Tetragonal MgRh2Al from first principles

MgRh2Al was derived from MgPt2Al (P4/mmm) by replacing Pt by Rh.

We optimised the atoms and lattice with plane-wave r2SCAN in our DFT code, keeping the symmetry. For comparison we relaxed it with the hybrid HSE06 (our DFT code).

Computing times, on virtual CPUs of a shared AMD EPYC server
Method | k-points | One run
r2SCAN (our DFT code) | 12×12×5 | 17 s on 1 CPU
mBEEF (VASP) | 12×12×5 | not given
r2SCAN+rVV10 (our DFT code) | 12×12×5 | 11 s on 1 CPU
HISS (our DFT code) | 10×10×4 | 31 s on 2 CPUs
HSE06 (our DFT code) | 10×10×4 | 29 s on 2 CPUs
PBEsol+DMFT (w2dynamics) | 20×20×10 | not given
One run is the wall time to compute the 4-atom cell from scratch, at fixed geometry with those k-points, plus any analysis of its bands, orbitals and charges, which differs between methods. DMFT's k-points and times are for primitive cells, which can have fewer atoms, and one run covers its bands and all the iterations of its loop.

The plasma energy is the unscreened one, from the bands' slopes on the Fermi surface, which was sampled on a fine grid of its own, and not on the k-mesh. It is not the plasmon's energy, which is shifted by transitions between bands. Among metals that have been measured, Drude fits to optical data mostly come within 10% of such values for simple and noble metals. They are up to about 40% lower for transition metals and their compounds, and lower still for strongly correlated ones. The mean over directions is a root mean square. The resistivity is only the part that phonons cause in a perfect, ordered crystal, by the Boltzmann equation with harmonic phonons and no thermal expansion. In tests, half of 74 compounds measured 1.1 to 2 times r2SCAN's value, or 1.2 to 2.1 times PBEsol's, in part from their defects. A quarter measured more, carbides often several times as much, and a few about a third less than was computed. The mean over directions is the inverse of the mean conductivity, and is near a polycrystal's value. HSE06 tends to make a metal's bands too wide and its moments too large, so a GGA is often nearer to measurement.

data_MgRh2Al
_symmetry_space_group_name_H-M 'P4/mmm'
_symmetry_Int_Tables_number 123
_cell_length_a 3.009
_cell_length_b 3.009
_cell_length_c 6.144
_cell_angle_alpha 90
_cell_angle_beta 90
_cell_angle_gamma 90
loop_
_atom_site_label
_atom_site_fract_x
_atom_site_fract_y
_atom_site_fract_z
Mg1 0 0 0
Al1 0 0 0.5
Rh1 0.5 0.5 0.266

Formation energy (eV/atom): r2SCAN gives −0.892, HSE06 gives −1.068
Volume per atom (Å³): r2SCAN gives 13.91, HSE06 gives 13.81
Resistivity from phonons at 300 K (mean over directions), in μΩ cm: r2SCAN gives 3.05
Drude plasma energy (mean over directions), in eV: r2SCAN gives 6.11

It has no band gap in r2SCAN, and the states at the Fermi level are mainly Rh d. It has none in HISS or HSE06 either. Dynamical mean-field theory (PBEsol+DMFT in w2dynamics; U = 4.5 eV and J = 0.67 eV on Rh d) describes the paramagnet at 600 K. Such results depend on U and J. The paramagnet is a Fermi liquid. It has a mass enhancement of 1.1 and no large unscreened d moment.

At 0 K, r2SCAN finds no imaginary vibration in a supercell of 128 atoms.